Relaxed structures: LiAlO2

One point defect at a time was put into strained LiAlO2: Li vacancy; O vacancy; F interstitial. The perfect cell has 28 atoms. Its lattice was held, and the atoms relaxed.

A neutral Li vacancy in LiAlO2 (R-3m), under -0.75% of biaxial strain in the (0001) plane ({111} on the underlying cubic axes), 28-atom cell, relaxed in PBEsol (VASP):
{"group": "R-3", "cell": {"a": 7.361, "c": 14.214}, "sites": [["Al", "3b", 0, 0, 0.5], ["Al", "18f", 0.0487, 0.2363, 0.164], ["Li", "18f", 0.0537, 0.2473, 0.6672], ["O", "6c", 0, 0, 0.2374], ["O", "18f", 0.0464, 0.2369, 0.4275], ["O", "18f", 0.0486, 0.2441, 0.9038]]}

A neutral O vacancy in LiAlO2 (R-3m), under -0.75% of biaxial strain in the (0001) plane ({111} on the underlying cubic axes), 28-atom cell, relaxed in PBEsol (VASP):
{"group": "R3", "cell": {"a": 7.361, "c": 14.214}, "sites": [["Al", "3a", 0, 0, 0.6422], ["Al", "9b", 0.0465, 0.2326, 0.3101], ["Al", "9b", 0.1436, 0.7156, 0.6427], ["Li", "3a", 0, 0, 0.1425], ["Li", "9b", 0.0448, 0.2376, 0.8094], ["Li", "9b", 0.1373, 0.7162, 0.1441], ["O", "3a", 0, 0, 0.9041], ["O", "9b", 0.0462, 0.2379, 0.5707], ["O", "9b", 0.0493, 0.239, 0.0486], ["O", "9b", 0.1413, 0.7148, 0.9024], ["O", "9b", 0.142, 0.714, 0.3818]]}

A neutral F interstitial in LiAlO2 (R-3m), under -0.75% of biaxial strain in the (0001) plane ({111} on the underlying cubic axes), 28-atom cell, spin-polarized, relaxed in PBEsol (VASP):
{"group": "R3", "cell": {"a": 7.361, "c": 14.214}, "sites": [["Al", "3a", 0, 0, 0.07], ["Al", "9b", 0.0446, 0.2353, 0.7331], ["Al", "9b", 0.1346, 0.714, 0.0744], ["F", "3a", 0, 0, 0.2373], ["Li", "3a", 0, 0, 0.5687], ["Li", "9b", 0.0429, 0.2615, 0.2353], ["Li", "9b", 0.1391, 0.7068, 0.5686], ["O", "3a", 0, 0, 0.3623], ["O", "3a", 0, 0, 0.8051], ["O", "9b", 0.0505, 0.2462, 0.4792], ["O", "9b", 0.0516, 0.2412, 0.9968], ["O", "9b", 0.1396, 0.7238, 0.8019], ["O", "9b", 0.1446, 0.7194, 0.3272]]}
